Relaxed structures: NiCl2

In NiCl2 at 3 GPa, every Cl atom was replaced by F, Br or I. Each began in the structure of NiCl2, and the atoms and the lattice relaxed at 3 GPa within its symmetry.

NiF2 (R-3m), at 3 GPa, spin-polarized, relaxed in rev-vdW-DF2 (VASP):
{"group": "R-3m", "cell": {"a": 3.07, "c": 12.027}, "sites": [["F", "6c", 0, 0, 0.2534], ["Ni", "3a", 0, 0, 0]]}

NiBr2 (R-3m), at 3 GPa, spin-polarized, relaxed in rev-vdW-DF2 (VASP):
{"group": "R-3m", "cell": {"a": 3.587, "c": 17.226}, "sites": [["Br", "6c", 0, 0, 0.2517], ["Ni", "3a", 0, 0, 0]]}

NiI2 (R-3m), at 3 GPa, spin-polarized, relaxed in rev-vdW-DF2 (VASP):
{"group": "R-3m", "cell": {"a": 3.822, "c": 18.294}, "sites": [["I", "6c", 0, 0, 0.251], ["Ni", "3a", 0, 0, 0]]}
